Relaxed structures: La3S4

In La3S4, one S atom in 16 was replaced by C or Br. All runs used one cell of 28 atoms, in which the atoms and the lattice relaxed.

La3S4 (I-43d), relaxed in r2SCAN:
{"group": "I-43d", "cell": {"a": 8.759}, "sites": [["La", "12a", 0, 0.25, 0.375], ["S", "16c", 0.0745, 0.0745, 0.0745]]}

La3S4 (I-43d), relaxed in HSE06:
{"group": "I-43d", "cell": {"a": 8.71}, "sites": [["La", "12a", 0, 0.25, 0.375], ["S", "16c", 0.0749, 0.0749, 0.0749]]}

La3S4 (I-43d), relaxed in HISS:
{"group": "I-43d", "cell": {"a": 8.719}, "sites": [["La", "12a", 0, 0.25, 0.375], ["S", "16c", 0.0746, 0.0746, 0.0746]]}

C substituting for S in La3S4 (I-43d), 1 in 16, relaxed in r2SCAN:
{"group": "R3", "cell": {"a": 12.402, "c": 15.036}, "sites": [["C", "3a", 0, 0, 0.8075], ["La", "9b", 0.036, 0.8474, 0.7196], ["La", "9b", 0.038, 0.201, 0.9537], ["La", "9b", 0.0391, 0.8295, 0.208], ["La", "9b", 0.0433, 0.2104, 0.4582], ["S", "3a", 0, 0, 0.0748], ["S", "3a", 0, 0, 0.3216], ["S", "3a", 0, 0, 0.569], ["S", "9b", 0.1159, 0.7348, 0.5617], ["S", "9b", 0.1169, 0.3828, 0.8081], ["S", "9b", 0.1178, 0.3821, 0.3076], ["S", "9b", 0.121, 0.7376, 0.0588]]}

C substituting for S in La3S4 (I-43d), 1 in 16, relaxed in PBEsol:
{"group": "R3", "cell": {"a": 12.181, "c": 14.766}, "sites": [["C", "3a", 0, 0, 0.8155], ["La", "9b", 0.036, 0.8451, 0.7189], ["La", "9b", 0.038, 0.1992, 0.9524], ["La", "9b", 0.0403, 0.8308, 0.2079], ["La", "9b", 0.042, 0.2095, 0.458], ["S", "3a", 0, 0, 0.0781], ["S", "3a", 0, 0, 0.3252], ["S", "3a", 0, 0, 0.5729], ["S", "9b", 0.1139, 0.7331, 0.5611], ["S", "9b", 0.1156, 0.3839, 0.3068], ["S", "9b", 0.116, 0.3849, 0.8069], ["S", "9b", 0.1172, 0.7332, 0.0574]]}

C substituting for S in La3S4 (I-43d), 1 in 16, relaxed in HSE06:
{"group": "R3", "cell": {"a": 12.34, "c": 14.94}, "sites": [["C", "3a", 0, 0, 0.81], ["La", "9b", 0.0355, 0.8473, 0.7198], ["La", "9b", 0.0379, 0.2, 0.9531], ["La", "9b", 0.0383, 0.8291, 0.2079], ["La", "9b", 0.0437, 0.2109, 0.4583], ["S", "3a", 0, 0, 0.0765], ["S", "3a", 0, 0, 0.3218], ["S", "3a", 0, 0, 0.5696], ["S", "9b", 0.115, 0.734, 0.5618], ["S", "9b", 0.1164, 0.3827, 0.8075], ["S", "9b", 0.1178, 0.3824, 0.307], ["S", "9b", 0.1209, 0.7369, 0.0587]]}

C substituting for S in La3S4 (I-43d), 1 in 16, relaxed in HISS:
{"group": "R3", "cell": {"a": 12.353, "c": 14.949}, "sites": [["C", "3a", 0, 0, 0.8096], ["La", "9b", 0.0355, 0.8477, 0.72], ["La", "9b", 0.0378, 0.1998, 0.9531], ["La", "9b", 0.0381, 0.8289, 0.2079], ["La", "9b", 0.0437, 0.2109, 0.4583], ["S", "3a", 0, 0, 0.0763], ["S", "3a", 0, 0, 0.3214], ["S", "3a", 0, 0, 0.5691], ["S", "9b", 0.115, 0.7346, 0.5619], ["S", "9b", 0.1166, 0.3823, 0.8076], ["S", "9b", 0.1183, 0.3822, 0.3071], ["S", "9b", 0.1214, 0.7377, 0.0588]]}

Br substituting for S in La3S4 (I-43d), 1 in 16, relaxed in r2SCAN:
{"group": "R3", "cell": {"a": 12.405, "c": 15.311}, "sites": [["Br", "3a", 0, 0, 0.8176], ["La", "9b", 0.0399, 0.8291, 0.2093], ["La", "9b", 0.0413, 0.2192, 0.9656], ["La", "9b", 0.0421, 0.2099, 0.4592], ["La", "9b", 0.0437, 0.8237, 0.7026], ["S", "3a", 0, 0, 0.0695], ["S", "3a", 0, 0, 0.3206], ["S", "3a", 0, 0, 0.5722], ["S", "9b", 0.1143, 0.3807, 0.8104], ["S", "9b", 0.1171, 0.7318, 0.0598], ["S", "9b", 0.1184, 0.3839, 0.3093], ["S", "9b", 0.1202, 0.7304, 0.557]]}

Br substituting for S in La3S4 (I-43d), 1 in 16, relaxed in PBEsol:
{"group": "R3", "cell": {"a": 12.197, "c": 15.024}, "sites": [["Br", "3a", 0, 0, 0.8219], ["La", "9b", 0.0408, 0.8314, 0.2089], ["La", "9b", 0.0421, 0.2088, 0.459], ["La", "9b", 0.0424, 0.2176, 0.9644], ["La", "9b", 0.044, 0.826, 0.7023], ["S", "3a", 0, 0, 0.0732], ["S", "3a", 0, 0, 0.3248], ["S", "3a", 0, 0, 0.5766], ["S", "9b", 0.1137, 0.3824, 0.8094], ["S", "9b", 0.1162, 0.7297, 0.059], ["S", "9b", 0.1171, 0.3851, 0.3086], ["S", "9b", 0.119, 0.7283, 0.5562]]}

Br substituting for S in La3S4 (I-43d), 1 in 16, relaxed in HSE06:
{"group": "R3", "cell": {"a": 12.343, "c": 15.258}, "sites": [["Br", "3a", 0, 0, 0.8153], ["La", "9b", 0.0386, 0.8262, 0.2099], ["La", "9b", 0.0397, 0.22, 0.967], ["La", "9b", 0.0421, 0.2103, 0.459], ["La", "9b", 0.0442, 0.8232, 0.7026], ["S", "3a", 0, 0, 0.0698], ["S", "3a", 0, 0, 0.3194], ["S", "3a", 0, 0, 0.5711], ["S", "9b", 0.1125, 0.3794, 0.8111], ["S", "9b", 0.1168, 0.7311, 0.0595], ["S", "9b", 0.1186, 0.3843, 0.3093], ["S", "9b", 0.1199, 0.7294, 0.5564]]}

Br substituting for S in La3S4 (I-43d), 1 in 16, relaxed in HISS:
{"group": "R3", "cell": {"a": 12.35, "c": 15.285}, "sites": [["Br", "3a", 0, 0, 0.8145], ["La", "9b", 0.0385, 0.8258, 0.2101], ["La", "9b", 0.0396, 0.2199, 0.9672], ["La", "9b", 0.0422, 0.2104, 0.4589], ["La", "9b", 0.0447, 0.8238, 0.7025], ["S", "3a", 0, 0, 0.0693], ["S", "3a", 0, 0, 0.3189], ["S", "3a", 0, 0, 0.5704], ["S", "9b", 0.1125, 0.3793, 0.8114], ["S", "9b", 0.1167, 0.7313, 0.0596], ["S", "9b", 0.1189, 0.3842, 0.3094], ["S", "9b", 0.1206, 0.7298, 0.5564]]}
